Mn2HfTeO8 (Cmmm)

Mn2HfTeO8 was derived from Mn2HfWO8 (Cmmm) by replacing W by Te.

How was it computed?
We optimised the atoms and lattice with plane-wave PBEsol in VASP, keeping the symmetry. For comparison we relaxed it with the machine-learned potential MACE-MPA-0 and MS-PBEl (VASP).

Computing times, on virtual CPUs of a shared Intel Xeon server
Method | k-points | One run
PBEsol (VASP) | 5×5×4 | not given
MS-PBEl (VASP) | 5×5×4 | not given
HSE06 (VASP) | 3×3×2 | not given
HSE12s (VASP) | 3×3×2 | not given
MACE-MPA-0 | n/a | under 1 s on 1 CPU
PBEsol+DMFT (w2dynamics) | 8×8×6 | 10 min on 8 CPUs
One run is the wall time to compute the 12-atom cell from scratch, at fixed geometry with those k-points, plus any analysis of its bands, orbitals and charges, which differs between methods. DMFT's k-points and times are for primitive cells, which can have fewer atoms, and one run covers its bands and all the iterations of its loop.

The formation energy's elemental references include antiferromagnetic fcc Mn. MS-PBEl is a meta-GGA “made simple”, meant for molecules on metals. The spins were started parallel, and another order may lie lower.

Where are the atoms?
Orthorhombic, Cmmm (No. 65), with a = 6.504 Å, b = 6.561 Å, c = 6.221 Å
O 4i (0, 0.183, 0), 4j (0, 0.179, 1/2), 8o (0.290, 0, 0.245)
Mn 4k (0, 0, 0.246)
Hf 2b (0, 1/2, 0)
Te 2c (0, 1/2, 1/2)

Hf has 6 O at 2.05 to 2.08 Å; Mn has 6 O at 1.89 to 1.97 Å; Te has 6 O at 2.09 to 2.10 Å.

What does the calculation predict?
Formation energy (eV/atom): PBEsol gives −1.961, MS-PBEl gives −1.890
Spin moment per atom (μB): PBEsol gives 0.50, MS-PBEl gives 0.50
Volume per atom (Å³): PBEsol gives 11.06, MACE-MPA-0 gives 12.04, MS-PBEl gives 11.35
Bulk modulus (GPa): PBEsol gives 206, MACE-MPA-0 gives 147
Shear modulus (GPa): PBEsol gives 93, MACE-MPA-0 gives 71
Debye temperature from elasticity (K): PBEsol gives 552, MACE-MPA-0 gives 487

It has no band gap in PBEsol. r2SCAN in the program VASP has no result, as its relaxation didn't settle in 14 steps. Dynamical mean-field theory (PBEsol+DMFT in w2dynamics; U = 6.8 eV and J = 0.76 eV on Mn d; a static U of 8 eV on O p and 2 eV on Te p) describes the paramagnet at 600 K. Such results depend on U and J, and a gap is typically 0.6 eV off. The paramagnet is an insulator, whose states are 15% Mn d just below the gap and 64% just above. It has a gap of about 0.5 eV and unscreened d moments of up to 3.1 μB.

What is known of its stability?
At 0 K, PBEsol finds no imaginary vibration at the zone centre.